Relaxed structures from a DFT study of interstitial Mg in Sc2O3 (Ia-3)

They can include metastable forms and reference structures, such as a clean host or a free molecule. Learned potentials proposed many of the starting structures, and made any amorphous part.

A periodic cell (MgO48Sc32, charge +2), relaxed in r2SCAN:
81
Lattice="0 0 -9.8336 0 9.8336 0 9.8336 0 0" pbc="T T T"
O 3.353 1.292 -8.853
O 6.312 3.62 -8.903
O 1.393 6.189 -8.892
O 8.384 8.485 -8.895
Mg 1.224 1.223 -8.616
O 8.999 1.316 -8.579
O 5.859 6.305 -8.554
O 0.986 3.355 -8.546
O 3.638 4 -8.497
O 3.982 8.417 -8.53
O 1.26 8.996 -8.523
O 6.19 0.945 -8.446
O 8.557 5.818 -8.443
Sc 4.898 2.464 -7.724
Sc 9.831 7.353 -7.729
Sc 2.116 4.9 -7.374
Sc 7.001 4.921 -7.384
Sc 7.724 9.825 -7.379
Sc 2.935 9.694 -7.253
Sc 4.95 7.335 -7.019
Sc 9.697 2.587 -6.905
O 1.293 0.984 -6.487
O 8.486 4.045 -6.259
O 3.622 5.827 -6.328
O 6.217 8.89 -6.319
O 3.999 1.339 -6.203
O 5.824 3.511 -6.219
O 0.935 6.312 -6.218
O 8.908 8.449 -6.225
O 8.418 1.311 -5.86
O 6.31 6.197 -5.858
O 1.342 3.638 -5.841
O 3.581 8.484 -5.797
Sc 2.465 2.115 -4.943
Sc 7.334 2.821 -4.892
Sc 4.912 4.912 -4.926
Sc 9.822 4.946 -4.891
Sc 2.455 7 -4.919
Sc 7.377 7.72 -4.929
Sc 4.949 9.821 -4.893
Sc 9.825 9.828 -4.936
O 6.305 1.287 -3.979
O 3.509 3.62 -4.016
O 8.426 6.207 -3.975
O 1.398 8.557 -4.021
O 0.947 1.393 -3.651
O 8.893 3.518 -3.624
O 3.982 6.308 -3.642
O 5.864 8.427 -3.631
O 3.62 0.937 -3.528
O 6.197 3.977 -3.53
O 1.287 5.857 -3.534
O 8.551 8.911 -3.541
Sc 9.826 7.352 -2.856
Sc 4.918 2.454 -2.839
Sc 2.822 4.947 -2.505
Sc 7.719 4.907 -2.464
Sc 2.112 9.831 -2.485
Sc 6.984 9.826 -2.486
Sc 9.828 2.46 -2.115
Sc 4.91 7.376 -2.12
O 8.485 0.947 -1.455
O 4.044 3.579 -1.353
O 1.311 3.978 -1.421
O 6.207 5.862 -1.414
O 0.945 8.385 -1.354
O 3.615 8.909 -1.387
O 5.817 1.399 -1.282
O 8.91 6.295 -1.291
O 8.451 3.613 -0.933
O 3.52 6.215 -0.949
O 6.299 8.549 -0.93
O 1.319 1.26 -0.84
Sc 9.583 9.582 -0.258
Sc 2.588 2.935 -0.141
Sc 7.353 2.111 -0.009
Sc 4.946 4.948 -0.018
Sc 9.829 4.903 -0.015
Sc 7.353 6.983 -0.016
Sc 2.461 7.723 -0.013
Sc 4.905 9.825 -0.011

A periodic cell (MgO48Sc32), relaxed in r2SCAN:
81
Lattice="0 0 -9.8336 0 9.8336 0 9.8336 0 0" pbc="T T T"
Sc 4.873 0.011 -9.821
Sc 0.018 4.874 -9.827
Sc 2.465 7.728 -9.827
O 6.323 3.632 -8.893
O 1.421 6.173 -8.865
O 3.329 1.297 -8.825
O 8.365 8.496 -8.797
Mg 1.149 1.147 -8.692
O 8.96 1.352 -8.564
O 5.87 6.325 -8.55
O 1.013 3.328 -8.543
O 3.657 4.007 -8.488
O 8.581 5.827 -8.452
O 3.974 8.438 -8.499
O 1.277 8.958 -8.486
O 6.173 0.973 -8.42
Sc 4.906 2.477 -7.708
Sc 0.002 7.37 -7.726
Sc 7.729 0.011 -7.377
Sc 2.131 4.903 -7.364
Sc 7.02 4.957 -7.406
Sc 2.925 9.711 -7.238
Sc 4.961 7.344 -7.021
Sc 9.709 2.601 -6.915
O 1.297 1.016 -6.512
O 8.499 4.064 -6.255
O 3.626 5.836 -6.312
O 6.216 8.906 -6.305
O 4.009 1.354 -6.183
O 5.837 3.527 -6.213
O 0.948 6.322 -6.206
O 8.929 8.461 -6.233
O 8.438 1.339 -5.867
O 6.315 6.209 -5.86
O 1.353 3.655 -5.831
O 3.585 8.499 -5.775
Sc 0.013 0.019 -4.964
Sc 2.477 2.131 -4.933
Sc 7.346 2.816 -4.877
Sc 4.93 4.928 -4.912
Sc 9.83 4.986 -4.862
Sc 2.435 7.018 -4.882
Sc 7.389 7.748 -4.941
Sc 4.978 9.831 -4.854
O 6.326 1.287 -3.969
O 3.529 3.627 -4.003
O 8.406 6.234 -3.963
O 1.388 8.579 -4.012
O 0.974 1.421 -3.666
O 8.538 9 -3.691
O 8.907 3.536 -3.623
O 3.981 6.312 -3.63
O 5.877 8.406 -3.606
O 3.636 0.948 -3.516
O 6.211 3.98 -3.525
O 1.289 5.87 -3.515
Sc 4.961 2.434 -2.82
Sc 9.687 7.475 -2.767
Sc 2.113 0.002 -2.47
Sc 7.75 4.9 -2.45
Sc 2.815 4.96 -2.495
Sc 7.074 9.686 -2.364
Sc 0.01 2.464 -2.112
Sc 4.9 7.389 -2.091
O 8.497 1.039 -1.475
O 1.339 3.972 -1.401
O 6.234 5.878 -1.433
O 3.605 8.927 -1.381
O 5.828 1.385 -1.258
O 4.062 3.584 -1.34
O 9.001 6.151 -1.301
O 1.043 8.363 -1.344
O 1.351 1.274 -0.882
O 8.46 3.606 -0.912
O 3.535 6.216 -0.933
O 6.15 8.536 -0.838
Sc 9.481 9.478 -0.359
Sc 7.477 7.073 -0.151
Sc 2.599 2.923 -0.128
Sc 7.372 2.112 -0.005
Sc 4.988 4.977 -0.01

A periodic cell (MgO48Sc32, charge -2, atomic moments summing to 1.3 μB), relaxed in r2SCAN:
81
Lattice="0 0 -9.8336 0 9.8336 0 9.8336 0 0" pbc="T T T"
Sc 7.424 2.145 -9.761
Sc 9.822 4.807 -9.767
Sc 2.459 7.725 -9.827
O 6.235 3.635 -8.954
O 1.423 6.165 -8.859
O 3.323 1.274 -8.788
O 8.372 8.488 -8.797
Mg 1.171 1.191 -8.63
O 8.993 1.254 -8.579
O 1.05 3.3 -8.558
O 3.645 3.996 -8.505
O 5.893 6.319 -8.546
O 3.976 8.425 -8.512
O 1.283 8.955 -8.478
O 6.176 0.978 -8.408
O 8.596 5.87 -8.441
Sc 4.893 2.479 -7.725
Sc 0.012 7.369 -7.721
Sc 7.069 4.874 -7.458
Sc 7.73 0.002 -7.382
Sc 2.137 4.878 -7.381
Sc 2.936 9.689 -7.24
Sc 9.586 2.681 -6.992
Sc 4.98 7.317 -7.031
O 1.3 0.997 -6.504
O 3.631 5.817 -6.32
O 6.231 8.88 -6.319
O 4.016 1.348 -6.204
O 5.838 3.506 -6.223
O 0.956 6.328 -6.194
O 8.939 8.467 -6.229
O 8.468 4.14 -6.129
O 8.414 1.358 -5.883
O 1.328 3.659 -5.856
O 6.32 6.193 -5.85
O 3.607 8.478 -5.783
Sc 0.024 0.036 -4.965
Sc 2.457 2.119 -4.972
Sc 4.939 4.91 -4.913
Sc 2.433 7.033 -4.874
Sc 7.398 7.734 -4.943
Sc 4.995 9.83 -4.875
Sc 7.33 2.824 -4.843
Sc 0.012 4.979 -4.84
O 6.308 1.286 -3.963
O 3.5 3.612 -4.018
O 1.391 8.601 -4.021
O 8.418 6.248 -3.939
O 0.972 1.442 -3.656
O 8.536 9.014 -3.691
O 3.623 0.881 -3.624
O 8.906 3.538 -3.597
O 3.99 6.31 -3.638
O 5.891 8.401 -3.611
O 6.197 3.982 -3.515
O 1.301 5.89 -3.502
Sc 4.871 2.373 -2.768
Sc 9.691 7.494 -2.749
Sc 2.822 4.966 -2.493
Sc 2.15 0.085 -2.411
Sc 7.742 4.904 -2.441
Sc 7.079 9.697 -2.348
Sc -0.001 2.46 -2.103
Sc 4.904 7.398 -2.093
O 8.497 1.039 -1.466
O 4.118 3.698 -1.374
O 1.348 3.943 -1.419
O 6.236 5.903 -1.435
O 3.607 8.899 -1.393
O 5.882 1.402 -1.251
O 9.01 6.144 -1.288
O 1.045 8.382 -1.334
O 8.451 3.607 -0.939
O 3.518 6.243 -0.944
O 1.26 1.241 -0.821
O 6.145 8.549 -0.839
Sc 9.507 9.515 -0.326
Sc 2.659 2.843 -0.24
Sc 7.484 7.085 -0.16
Sc 4.835 0.081 -0.045
Sc 4.961 5.003 -0.002

A periodic cell (MgO48Sc32, charge -4), relaxed in r2SCAN:
81
Lattice="0 0 -9.8336 0 9.8336 0 9.8336 0 0" pbc="T T T"
Sc 4.882 0.039 -9.803
Sc 2.46 7.724 -9.827
Sc 7.503 2.207 -9.664
Sc 9.723 4.791 -9.685
O 6.147 3.607 -9.008
O 3.357 1.327 -8.875
O 1.434 6.176 -8.853
O 8.383 8.516 -8.797
Mg 1.254 1.19 -8.624
O 9.069 1.22 -8.587
O 1.081 3.313 -8.565
O 5.868 6.301 -8.557
O 1.285 9.027 -8.624
O 3.624 4.032 -8.498
O 3.961 8.411 -8.473
O 6.193 0.973 -8.394
O 8.574 5.936 -8.431
Sc 4.857 2.451 -7.735
Sc 0.154 7.482 -7.644
Sc 7.124 4.798 -7.531
Sc 2.102 4.887 -7.362
Sc 7.739 9.832 -7.372
Sc 2.806 9.516 -7.119
Sc 9.546 2.681 -7.04
Sc 5.004 7.315 -7.008
O 1.306 1.066 -6.549
O 3.604 5.833 -6.338
O 6.239 8.912 -6.303
O 3.987 1.321 -6.181
O 5.81 3.492 -6.239
O 0.837 6.169 -6.216
O 8.852 8.439 -6.229
O 8.446 4.133 -6.104
O 8.423 1.347 -5.906
O 1.333 3.636 -5.84
O 6.308 6.207 -5.828
O 3.754 8.448 -5.661
Sc 0.141 9.761 -5.088
Sc 2.451 2.134 -4.975
Sc 2.319 7.113 -5.04
Sc 5.003 0.018 -4.868
Sc 7.347 2.818 -4.889
Sc 4.923 4.946 -4.938
Sc 7.394 7.741 -4.926
Sc 0.006 4.94 -4.829
O 3.511 3.63 -4.034
O 6.344 1.301 -3.95
O 8.403 6.236 -3.925
O 1.407 8.59 -3.907
O 0.993 1.418 -3.678
O 8.563 9.002 -3.692
O 8.889 3.501 -3.601
O 4.014 6.308 -3.636
O 5.905 8.432 -3.577
O 3.649 0.955 -3.509
O 6.199 3.986 -3.537
O 1.285 5.899 -3.527
Sc 4.969 2.429 -2.803
Sc 9.669 7.485 -2.732
Sc 2.12 0.013 -2.459
Sc 2.799 4.99 -2.546
Sc 7.743 4.905 -2.443
Sc 7.106 9.696 -2.33
Sc 0.012 2.455 -2.126
Sc 4.896 7.398 -2.109
O 8.517 1.047 -1.44
O 4.048 3.623 -1.383
O 1.317 3.971 -1.432
O 6.224 5.898 -1.442
O 3.612 8.937 -1.366
O 5.793 1.377 -1.258
O 8.985 6.135 -1.278
O 1.045 8.365 -1.334
O 8.434 3.604 -0.992
O 3.508 6.237 -0.97
O 1.367 1.29 -0.883
O 6.149 8.537 -0.815
Sc 9.53 9.52 -0.305
Sc 2.593 2.955 -0.168
Sc 7.509 7.09 -0.13
Sc 4.952 5.007 -0.01

A periodic cell (MgO48Sc32, charge -3, atomic moments summing to 0.6 μB), relaxed in r2SCAN:
81
Lattice="0 0 -9.8336 0 9.8336 0 9.8336 0 0" pbc="T T T"
Sc 4.885 0.035 -9.81
Sc 2.455 7.72 -9.831
Sc 7.497 2.206 -9.667
Sc 9.729 4.776 -9.695
O 6.149 3.606 -9.005
O 1.428 6.169 -8.851
O 3.342 1.296 -8.84
O 8.37 8.507 -8.799
Mg 1.228 1.168 -8.619
O 9.059 1.214 -8.585
O 1.079 3.302 -8.561
O 5.877 6.297 -8.561
O 1.274 8.986 -8.581
O 3.624 4.022 -8.494
O 3.964 8.404 -8.482
O 6.192 0.968 -8.395
O 8.585 5.941 -8.425
Sc 4.867 2.456 -7.734
Sc 0.078 7.423 -7.695
Sc 7.117 4.795 -7.529
Sc 7.743 0.002 -7.375
Sc 2.115 4.891 -7.363
Sc 2.864 9.571 -7.151
Sc 9.546 2.692 -7.045
Sc 5.015 7.311 -7.018
O 1.304 1.03 -6.525
O 3.618 5.838 -6.337
O 6.249 8.905 -6.301
O 3.993 1.324 -6.181
O 5.819 3.498 -6.24
O 0.889 6.24 -6.2
O 8.908 8.458 -6.227
O 8.455 4.147 -6.108
O 8.424 1.356 -5.896
O 1.332 3.648 -5.85
O 6.316 6.208 -5.829
O 3.726 8.46 -5.689
Sc 0.074 -0.001 -5.032
Sc 2.452 2.136 -4.974
Sc 2.384 7.07 -4.965
Sc 5.008 0.015 -4.86
Sc 7.349 2.831 -4.882
Sc 4.934 4.939 -4.941
Sc 7.401 7.742 -4.933
Sc 0.01 4.955 -4.837
O 6.342 1.304 -3.955
O 3.513 3.631 -4.034
O 1.401 8.6 -3.968
O 8.414 6.246 -3.933
O 0.983 1.425 -3.673
O 8.553 9.019 -3.689
O 8.903 3.518 -3.605
O 3.989 6.317 -3.647
O 5.903 8.425 -3.585
O 3.644 0.952 -3.517
O 6.2 3.989 -3.537
O 1.294 5.9 -3.517
Sc 4.966 2.431 -2.805
Sc 9.671 7.483 -2.739
Sc 2.119 0.011 -2.467
Sc 2.799 4.972 -2.526
Sc 7.746 4.911 -2.447
Sc 7.091 9.705 -2.328
Sc 0.006 2.461 -2.118
Sc 4.893 7.399 -2.108
O 8.513 1.046 -1.442
O 4.043 3.611 -1.375
O 1.318 3.965 -1.417
O 6.218 5.897 -1.449
O 3.607 8.935 -1.372
O 5.789 1.373 -1.26
O 8.983 6.14 -1.279
O 1.045 8.37 -1.346
O 8.43 3.605 -0.995
O 3.506 6.233 -0.971
O 1.367 1.277 -0.878
O 6.144 8.534 -0.823
Sc 9.52 9.514 -0.315
Sc 2.59 2.934 -0.157
Sc 7.494 7.086 -0.143
Sc 4.95 5.001 -0.013

A periodic cell (MgO48Sc32, charge -1, atomic moments summing to 0.8 μB), relaxed in r2SCAN:
81
Lattice="0 0 -9.8336 0 9.8336 0 9.8336 0 0" pbc="T T T"
Sc 4.869 0.014 -9.821
Sc 7.37 2.108 -9.832
Sc 0.017 4.869 -9.824
Sc 2.461 7.73 -9.825
O 6.331 3.636 -8.896
O 1.421 6.173 -8.878
O 3.324 1.294 -8.826
O 8.361 8.492 -8.8
Mg 1.148 1.145 -8.692
O 8.962 1.342 -8.574
O 5.875 6.331 -8.553
O 1.012 3.325 -8.546
O 3.662 4.014 -8.474
O 8.579 5.825 -8.457
O 3.971 8.432 -8.501
O 1.267 8.958 -8.494
O 6.175 0.96 -8.42
Sc 4.902 2.47 -7.716
Sc 0.007 7.367 -7.731
Sc 7.731 0.014 -7.381
Sc 2.124 4.901 -7.369
Sc 7.015 4.952 -7.401
Sc 2.927 9.715 -7.229
Sc 4.956 7.348 -7.019
Sc 9.714 2.61 -6.913
O 1.293 1.014 -6.517
O 8.503 4.075 -6.252
O 3.63 5.84 -6.312
O 6.217 8.909 -6.302
O 4.016 1.367 -6.176
O 5.841 3.529 -6.21
O 0.946 6.331 -6.201
O 8.926 8.456 -6.233
O 8.433 1.336 -5.87
O 6.316 6.211 -5.855
O 1.366 3.663 -5.825
O 3.588 8.504 -5.763
Sc 0.016 0.019 -4.969
Sc 4.978 0.006 -4.853
Sc 2.471 2.123 -4.937
Sc 7.349 2.819 -4.884
Sc 4.925 4.924 -4.917
Sc 0.006 4.987 -4.863
Sc 2.441 7.014 -4.886
Sc 7.386 7.753 -4.944
O 6.334 1.285 -3.964
O 3.529 3.631 -4
O 8.409 6.236 -3.965
O 1.383 8.578 -4.015
O 0.96 1.421 -3.665
O 8.535 9.006 -3.694
O 8.91 3.54 -3.623
O 3.986 6.313 -3.628
O 5.875 8.409 -3.604
O 3.639 0.945 -3.506
O 6.213 3.985 -3.526
O 1.286 5.876 -3.507
Sc 4.956 2.439 -2.825
Sc 9.685 7.48 -2.77
Sc 2.108 0.007 -2.473
Sc 7.755 4.898 -2.454
Sc 2.818 4.954 -2.491
Sc 7.071 9.684 -2.36
Sc 0.013 2.46 -2.109
Sc 4.897 7.384 -2.086
O 8.494 1.037 -1.48
O 1.336 3.971 -1.407
O 6.235 5.875 -1.431
O 3.606 8.924 -1.386
O 5.826 1.38 -1.26
O 4.074 3.585 -1.337
O 9.007 6.148 -1.304
O 1.04 8.359 -1.346
O 1.344 1.265 -0.878
O 8.454 3.606 -0.915
O 3.538 6.215 -0.93
O 6.146 8.533 -0.832
Sc 9.477 9.475 -0.363
Sc 7.48 7.069 -0.153
Sc 2.607 2.926 -0.125
Sc 4.987 4.976 -0.001

A periodic cell (MgO48Sc32, charge +1, atomic moments summing to 0.7 μB), relaxed in r2SCAN:
81
Lattice="0 0 -9.8336 0 9.8336 0 9.8336 0 0" pbc="T T T"
O 6.311 3.624 -8.901
O 1.405 6.174 -8.88
O 3.33 1.289 -8.839
O 8.358 8.482 -8.823
Mg 1.165 1.163 -8.675
O 8.964 1.33 -8.577
O 0.999 3.329 -8.552
O 5.873 6.314 -8.56
O 3.642 3.995 -8.499
O 3.978 8.425 -8.516
O 1.264 8.962 -8.507
O 6.175 0.958 -8.436
O 8.566 5.815 -8.45
Sc 4.898 2.464 -7.72
Sc 9.831 7.361 -7.728
Sc 7.722 0.002 -7.379
Sc 2.118 4.894 -7.376
Sc 7.009 4.93 -7.398
Sc 2.92 9.698 -7.253
Sc 4.955 7.337 -7.023
Sc 9.696 2.586 -6.921
O 1.289 1.001 -6.51
O 8.489 4.047 -6.258
O 3.622 5.827 -6.327
O 6.212 8.894 -6.313
O 3.996 1.343 -6.197
O 5.829 3.513 -6.216
O 0.94 6.31 -6.214
O 8.915 8.454 -6.227
O 8.426 1.322 -5.862
O 6.311 6.198 -5.865
O 1.342 3.641 -5.843
O 3.582 8.489 -5.792
Sc 0.001 0.007 -4.955
Sc 2.464 2.119 -4.941
Sc 7.339 2.814 -4.884
Sc 4.918 4.917 -4.923
Sc 9.821 4.961 -4.882
Sc 2.443 7.008 -4.909
Sc 7.383 7.731 -4.94
Sc 4.959 9.822 -4.878
O 6.315 1.278 -3.966
O 3.515 3.623 -4.012
O 8.414 6.219 -3.968
O 1.391 8.565 -4.023
O 0.959 1.404 -3.664
O 8.896 3.527 -3.627
O 3.976 6.308 -3.64
O 5.872 8.414 -3.621
O 8.546 8.95 -3.62
O 3.626 0.94 -3.527
O 6.201 3.975 -3.53
O 1.28 5.872 -3.526
Sc 4.934 2.442 -2.831
Sc 9.768 7.41 -2.818
Sc 7.733 4.902 -2.457
Sc 2.814 4.954 -2.502
Sc 2.11 9.831 -2.478
Sc 7.023 9.767 -2.429
Sc 0.001 2.461 -2.118
Sc 4.901 7.382 -2.108
O 8.483 1.014 -1.481
O 4.046 3.581 -1.351
O 1.322 3.977 -1.414
O 6.219 5.873 -1.426
O 1.016 8.357 -1.357
O 3.611 8.914 -1.387
O 5.817 1.389 -1.273
O 8.951 6.221 -1.293
O 1.329 1.261 -0.876
O 8.453 3.612 -0.926
O 3.527 6.212 -0.945
O 6.22 8.545 -0.889
Sc 9.506 9.504 -0.333
Sc 2.584 2.918 -0.143
Sc 7.412 7.021 -0.071
Sc 4.883 -0.001 0.001
Sc 7.364 2.111 -0.009
Sc 0.006 4.883 -0.006
Sc 4.962 4.958 -0.018
Sc 2.462 7.721 -0.004

A periodic cell (MgO48Sc32, charge +2), relaxed in r2SCAN:
81
Lattice="0 0 -9.8336 0 9.8336 0 9.8336 0 0" pbc="T T T"
Sc 0.014 4.908 -9.801
O 3.522 1.298 -8.907
O 6.283 3.634 -8.934
O 1.428 6.204 -8.879
O 8.327 8.542 -8.79
O 3.941 8.438 -8.56
O 8.883 1.427 -8.546
O 0.95 3.52 -8.53
O 3.635 4.006 -8.453
O 5.958 6.42 -8.539
O 1.28 8.931 -8.465
O 6.19 0.977 -8.44
O 8.54 5.956 -8.325
Sc 4.879 2.465 -7.737
Sc 0.181 7.392 -7.709
Sc 2.796 0.032 -7.391
Sc 7.711 0.184 -7.356
Sc 7.038 4.731 -7.394
Sc 2.118 4.883 -7.359
Mg 7.375 7.375 -7.374
Sc 0.037 2.451 -7.011
Sc 4.734 7.355 -7.04
O 6.209 8.791 -6.425
O 1.28 0.908 -6.297
O 8.559 3.938 -6.31
O 3.636 5.816 -6.284
O 3.965 1.394 -6.219
O 5.867 3.487 -6.203
O 0.975 6.31 -6.189
O 8.792 8.329 -6.209
O 6.423 6.207 -5.957
O 3.489 8.545 -5.87
O 8.466 1.279 -5.816
O 1.394 3.617 -5.842
Sc 4.902 0.007 -4.949
Sc 2.455 2.099 -4.903
Sc 7.39 2.795 -4.884
Sc 0.006 4.908 -4.909
Sc 4.949 4.902 -4.91
Sc 2.465 7.01 -4.879
Sc 0.007 9.8 -4.9
Sc 7.357 7.71 -4.734
O 6.298 1.279 -4.006
O 3.545 3.628 -3.992
O 1.396 8.527 -3.965
O 8.438 6.189 -3.94
O 0.924 1.371 -3.627
O 8.905 3.52 -3.619
O 4.007 6.298 -3.635
O 5.817 8.465 -3.637
O 3.628 0.922 -3.543
O 6.22 3.966 -3.52
O 1.297 5.843 -3.523
O 8.545 8.88 -3.488
Sc 4.907 2.454 -2.817
Sc 0.03 7.358 -2.796
Sc 2.098 0.011 -2.456
Sc 7.013 0.036 -2.465
Sc 2.815 4.904 -2.461
Sc 7.739 4.878 -2.45
Sc 0.011 2.461 -2.099
Sc 4.886 7.391 -2.119
O 8.53 0.95 -1.396
O 1.288 3.992 -1.371
O 6.205 5.869 -1.426
O 3.618 8.906 -1.394
O 5.843 1.394 -1.297
O 3.992 3.545 -1.289
O 8.933 6.284 -1.277
O 0.909 8.45 -1.28
O 3.521 6.22 -0.951
O 6.312 8.559 -0.975
O 1.371 1.287 -0.923
O 8.452 3.635 -0.909
Sc 7.394 7.039 -0.18
Sc 4.909 0.006 -0.007
Sc 9.801 0.012 -0.007
Sc 7.36 2.118 -0.031
Sc 2.459 2.816 -0.012
Sc 4.909 4.948 -0.014
Sc 2.452 7.737 -0.038

A periodic cell (MgO96Sc64, charge +2), relaxed in r2SCAN:
161
Lattice="-9.8336 -9.8336 0 -9.8336 0 -9.8336 0 -9.8336 -9.8336" pbc="T T T"
O -11.28 -11.17 -18.72
Mg -18.44 -18.44 -18.44
O -13.812 -13.362 -18.378
O -16.031 -15.674 -18.315
Sc -12.641 -14.758 -17.201
Sc -11.934 -9.837 -17.202
Sc -14.75 -12.292 -16.86
Sc -9.968 -7.246 -16.726
O -8.537 -8.843 -16.318
O -16.042 -13.829 -16.153
O -10.76 -11.211 -16.05
O -13.454 -10.77 -16.147
O -15.674 -18.314 -16.031
O -13.83 -16.153 -16.042
O -18.314 -16.031 -15.674
O -13.356 -13.462 -15.692
O -11.241 -8.518 -15.688
Sc -12.292 -16.859 -14.75
Sc -17.201 -12.64 -14.758
Sc -9.838 -9.839 -14.758
Sc -7.365 -7.717 -14.757
Sc -14.742 -14.742 -14.743
Sc -12.296 -11.94 -14.75
O -13.362 -18.377 -13.811
O -16.153 -16.041 -13.83
O -11.229 -13.457 -13.808
O -8.444 -11.117 -13.841
O -13.361 -8.547 -13.81
O -10.77 -16.146 -13.454
O -15.692 -13.356 -13.463
O -13.808 -11.229 -13.457
O -8.891 -8.437 -13.513
O -10.777 -6.308 -13.46
O -13.462 -15.692 -13.357
O -18.377 -13.812 -13.362
O -8.547 -13.81 -13.361
O -11.113 -10.756 -13.375
O -6.207 -8.89 -13.361
Sc -14.757 -17.201 -12.64
Sc -9.835 -12.291 -12.646
Sc -16.859 -14.75 -12.292
Sc -11.94 -14.749 -12.296
Sc -12.645 -9.836 -12.291
Sc -7.722 -9.835 -12.3
Sc -2.851 -9.84 -12.318
Sc -11.943 -4.919 -12.287
Sc -9.837 -7.378 -11.951
Sc -9.837 -17.202 -11.934
Sc -14.749 -12.296 -11.941
Sc -4.919 -12.287 -11.943
O -11.17 -18.72 -11.28
O -8.518 -15.688 -11.242
O -13.457 -13.808 -11.229
O -18.72 -11.28 -11.17
O -16.05 -10.759 -11.212
O -6.203 -10.771 -11.229
O -11.132 -8.894 -11.23
O -8.549 -5.856 -11.234
O -10.756 -13.374 -11.113
O -8.894 -11.23 -11.132
O -13.84 -8.445 -11.118
O -3.985 -8.434 -11.117
O -5.861 -6.303 -11.13
O -10.772 -3.511 -11.125
O -11.211 -16.05 -10.76
O -16.146 -13.453 -10.77
O -6.308 -13.46 -10.777
O -13.374 -11.113 -10.757
O -3.512 -11.125 -10.773
O -8.445 -8.549 -10.793
O -11.228 -6.203 -10.772
Sc -7.246 -16.726 -9.968
Sc -9.839 -14.757 -9.839
Sc -12.291 -12.645 -9.835
Sc -7.378 -11.95 -9.837
Sc -17.202 -11.934 -9.838
Sc -14.757 -9.839 -9.839
Sc -9.838 -9.838 -9.838
Sc -4.918 -9.839 -9.831
Sc -12.299 -7.722 -9.835
Sc -2.47 -7.725 -9.84
Sc -7.378 -7.031 -9.842
Sc -9.831 -4.918 -9.839
Sc -4.923 -4.92 -9.844
Sc -12.318 -2.851 -9.84
O -8.437 -13.512 -8.891
O -11.23 -11.132 -8.894
O -6.307 -8.55 -8.895
O -13.361 -6.206 -8.891
O -3.519 -6.211 -8.903
O -8.446 -3.59 -8.888
O -16.317 -8.536 -8.842
O -0.817 -8.514 -8.567
O -8.895 -6.307 -8.552
O -8.843 -16.317 -8.537
O -13.81 -13.361 -8.547
O -15.688 -11.241 -8.519
O -5.856 -11.233 -8.549
O -10.792 -8.445 -8.549
O -8.567 -0.817 -8.515
O -11.118 -13.84 -8.445
O -8.549 -10.792 -8.446
O -13.513 -8.891 -8.436
O -3.59 -8.888 -8.446
O -6.205 -5.858 -8.446
O -11.117 -3.985 -8.434
Sc -9.835 -12.299 -7.722
Sc -14.758 -7.365 -7.717
Sc -4.922 -7.38 -7.728
Sc -9.84 -2.47 -7.725
Sc -7.717 -14.758 -7.365
Sc -11.951 -9.836 -7.378
Sc -7.031 -9.84 -7.378
Sc -7.728 -4.922 -7.381
Sc -2.839 -4.908 -7.387
Sc -16.726 -9.967 -7.247
Sc -9.841 -7.378 -7.031
Sc -4.884 -2.499 -7.007
O -13.46 -10.777 -6.308
O -8.551 -8.894 -6.307
O -11.129 -5.861 -6.304
O -1.339 -5.785 -6.263
O -6.208 -3.99 -6.311
O -8.89 -13.361 -6.207
O -10.772 -11.228 -6.203
O -5.858 -8.445 -6.205
O -3.991 -6.312 -6.208
O -8.903 -3.519 -6.211
O -6.303 -11.13 -5.862
O -11.233 -8.549 -5.855
O -8.446 -6.205 -5.859
O -3.523 -3.632 -5.853
O -6.263 -1.339 -5.786
Sc -12.287 -11.943 -4.92
Sc -9.839 -9.831 -4.919
Sc -4.92 -9.843 -4.924
Sc -7.38 -7.727 -4.921
Sc -2.499 -7.007 -4.884
Sc -9.843 -4.923 -4.92
Sc -4.922 -4.922 -4.922
Sc 0 -4.884 -4.886
Sc -7.386 -2.838 -4.908
Sc -4.886 0 -4.884
O -8.434 -11.117 -3.986
O -6.312 -6.208 -3.991
O -1.401 -3.63 -3.977
O -8.888 -8.446 -3.59
O -5.853 -3.523 -3.632
O -3.977 -1.401 -3.631
O -11.125 -10.772 -3.512
O -6.211 -8.902 -3.519
O -3.632 -5.853 -3.523
Sc -9.84 -12.318 -2.852
Sc -4.907 -7.387 -2.838
Sc -7.725 -9.84 -2.47
Sc -7.006 -4.883 -2.499
O -3.63 -3.977 -1.401
O -5.785 -6.263 -1.339
O -8.514 -8.567 -0.817
Sc -0.245 -0.245 -0.245
Sc -4.884 -4.885 0
